Relaxed structures: HfTi2VO8

Biaxial strain was applied to HfTi2VO8 in the (010) plane. Positive strain is tensile. Indices refer to the conventional cell of the ordered crystal (P2). The atoms and the rest of the lattice relaxed, so that the only stress is the imposed one.

HfTi2VO8 (P2), -0.8% biaxial strain in the (010) plane, spin-polarized, relaxed in PBEsol:
{"group": "P2", "cell": {"a": 4.573, "b": 5.559, "c": 4.917, "beta": 91.57}, "sites": [["Hf", "1a", 0, 0.1784, 0], ["O", "2e", 0.2338, 0.1129, 0.3517], ["O", "2e", 0.2348, 0.8727, 0.8372], ["O", "2e", 0.2644, 0.6213, 0.3197], ["O", "2e", 0.2875, 0.3964, 0.8223], ["Ti", "1b", 0, 0.8141, 0.5], ["Ti", "1d", 0.5, 0.3315, 0.5], ["V", "1c", 0.5, 0.6691, 0]]}

HfTi2VO8 (P2), +0.8% biaxial strain in the (010) plane, spin-polarized, relaxed in PBEsol:
{"group": "P2", "cell": {"a": 4.647, "b": 5.467, "c": 4.996, "beta": 91.57}, "sites": [["Hf", "1a", 0, 0.1795, 0], ["O", "2e", 0.23, 0.1149, 0.3503], ["O", "2e", 0.233, 0.8712, 0.8358], ["O", "2e", 0.2663, 0.6231, 0.3195], ["O", "2e", 0.2916, 0.3934, 0.8217], ["Ti", "1b", 0, 0.8145, 0.5], ["Ti", "1d", 0.5, 0.3311, 0.5], ["V", "1c", 0.5, 0.6696, 0]]}

HfTi2VO8 (P2), +1.6% biaxial strain in the (010) plane, spin-polarized, relaxed in PBEsol:
{"group": "P2", "cell": {"a": 4.684, "b": 5.423, "c": 5.036, "beta": 91.57}, "sites": [["Hf", "1a", 0, 0.1801, 0], ["O", "2e", 0.2281, 0.1159, 0.3498], ["O", "2e", 0.232, 0.8705, 0.8353], ["O", "2e", 0.2672, 0.6239, 0.3196], ["O", "2e", 0.2937, 0.3918, 0.8216], ["Ti", "1b", 0, 0.8149, 0.5], ["Ti", "1d", 0.5, 0.331, 0.5], ["V", "1c", 0.5, 0.6699, 0]]}

HfTi2VO8 (P2), +1.6% biaxial strain in the (010) plane, other dimensions held, spin-polarized, relaxed in PBEsol:
{"group": "P2", "cell": {"a": 4.684, "b": 5.512, "c": 5.036, "beta": 91.57}, "sites": [["Hf", "1a", 0, 0.1779, 0], ["O", "2e", 0.2291, 0.1178, 0.3502], ["O", "2e", 0.2319, 0.8689, 0.8363], ["O", "2e", 0.2677, 0.6256, 0.3215], ["O", "2e", 0.2926, 0.3914, 0.8229], ["Ti", "1b", 0, 0.8146, 0.5], ["Ti", "1d", 0.5, 0.3312, 0.5], ["V", "1c", 0.5, 0.6687, 0]]}
